Relaxed structures: V4Cr3Ru

In V4Cr3Ru, a fraction x of the V atoms was replaced by Mn. Every composition used one cell of 8 atoms with 4 of these sites, and the atoms and the lattice relaxed.

V4Cr3Ru (Pmmm), relaxed in OFR2 (VASP):
{"group": "Pmmm", "cell": {"a": 2.903, "b": 4.139, "c": 8.184}, "sites": [["Cr", "1f", 0.5, 0.5, 0], ["Cr", "2s", 0.5, 0, 0.2486], ["Ru", "1h", 0.5, 0.5, 0.5], ["V", "1a", 0, 0, 0], ["V", "1c", 0, 0, 0.5], ["V", "2r", 0, 0.5, 0.2424]]}

V4Cr3Ru (Pmmm), relaxed in HSE06 (our DFT code):
{"group": "Pmmm", "cell": {"a": 2.896, "b": 4.138, "c": 8.163}, "sites": [["Cr", "1f", 0.5, 0.5, 0], ["Cr", "2s", 0.5, 0, 0.2491], ["Ru", "1h", 0.5, 0.5, 0.5], ["V", "1a", 0, 0, 0], ["V", "1c", 0, 0, 0.5], ["V", "2r", 0, 0.5, 0.2421]]}

MnV3Cr3Ru (Pmmm), relaxed in r2SCAN (our DFT code) (doubtful: a missing or small moment may come from starting with too little spin, or none):
{"group": "Pmmm", "cell": {"a": 2.893, "b": 4.099, "c": 8.179}, "sites": [["Cr", "1f", 0.5, 0.5, 0], ["Cr", "2s", 0.5, 0, 0.2423], ["Mn", "1a", 0, 0, 0], ["Ru", "1h", 0.5, 0.5, 0.5], ["V", "1c", 0, 0, 0.5], ["V", "2r", 0, 0.5, 0.2391]]}

MnV3Cr3Ru (Pmmm), relaxed in OFR2 (VASP):
{"group": "Pmmm", "cell": {"a": 2.88, "b": 4.085, "c": 8.139}, "sites": [["Cr", "1f", 0.5, 0.5, 0], ["Cr", "2s", 0.5, 0, 0.2425], ["Mn", "1a", 0, 0, 0], ["Ru", "1h", 0.5, 0.5, 0.5], ["V", "1c", 0, 0, 0.5], ["V", "2r", 0, 0.5, 0.2385]]}

MnV3Cr3Ru (Pmmm), relaxed in HSE06 (our DFT code) (doubtful: a missing or small moment may come from starting with too little spin, or none):
{"group": "Pmmm", "cell": {"a": 2.881, "b": 4.072, "c": 8.144}, "sites": [["Cr", "1f", 0.5, 0.5, 0], ["Cr", "2s", 0.5, 0, 0.2414], ["Mn", "1a", 0, 0, 0], ["Ru", "1h", 0.5, 0.5, 0.5], ["V", "1c", 0, 0, 0.5], ["V", "2r", 0, 0.5, 0.2397]]}

Mn2V2Cr3Ru (Pmmm), spin-polarized, relaxed in r2SCAN (our DFT code) (doubtful):
{"group": "Pmmm", "cell": {"a": 3.004, "b": 4.22, "c": 8.391}, "sites": [["Cr", "1f", 0.5, 0.5, 0], ["Cr", "2s", 0.5, 0, 0.2494], ["Mn", "1a", 0, 0, 0], ["Mn", "1c", 0, 0, 0.5], ["Ru", "1h", 0.5, 0.5, 0.5], ["V", "2r", 0, 0.5, 0.2498]]}

Mn3VCr3Ru (Pmmm), spin-polarized, relaxed in r2SCAN (our DFT code) (doubtful):
{"group": "Pmmm", "cell": {"a": 3.037, "b": 4.204, "c": 8.434}, "sites": [["Cr", "1f", 0.5, 0.5, 0], ["Cr", "2s", 0.5, 0, 0.2516], ["Mn", "1c", 0, 0, 0.5], ["Mn", "2r", 0, 0.5, 0.2486], ["Ru", "1h", 0.5, 0.5, 0.5], ["V", "1a", 0, 0, 0]]}

Mn3VCr3Ru (Pmmm), spin-polarized, relaxed in OFR2 (VASP) (doubtful):
{"group": "Pmmm", "cell": {"a": 2.942, "b": 4.088, "c": 8.184}, "sites": [["Cr", "1f", 0.5, 0.5, 0], ["Cr", "2s", 0.5, 0, 0.2534], ["Mn", "1c", 0, 0, 0.5], ["Mn", "2r", 0, 0.5, 0.243], ["Ru", "1h", 0.5, 0.5, 0.5], ["V", "1a", 0, 0, 0]]}

Mn4Cr3Ru (Pmmm), spin-polarized, unstable to distortion according to a learned potential, relaxed in r2SCAN (our DFT code) (doubtful):
{"group": "Pmmm", "cell": {"a": 3.086, "b": 4.238, "c": 8.476}, "sites": [["Cr", "1f", 0.5, 0.5, 0], ["Cr", "2s", 0.5, 0, 0.2522], ["Mn", "1a", 0, 0, 0], ["Mn", "1c", 0, 0, 0.5], ["Mn", "2r", 0, 0.5, 0.2505], ["Ru", "1h", 0.5, 0.5, 0.5]]}

Mn4Cr3Ru (Pmmm), spin-polarized, unstable to distortion according to a learned potential, relaxed in OFR2 (VASP) (doubtful):
{"group": "Pmmm", "cell": {"a": 2.96, "b": 4.106, "c": 8.121}, "sites": [["Cr", "1f", 0.5, 0.5, 0], ["Cr", "2s", 0.5, 0, 0.2524], ["Mn", "1a", 0, 0, 0], ["Mn", "1c", 0, 0, 0.5], ["Mn", "2r", 0, 0.5, 0.2397], ["Ru", "1h", 0.5, 0.5, 0.5]]}
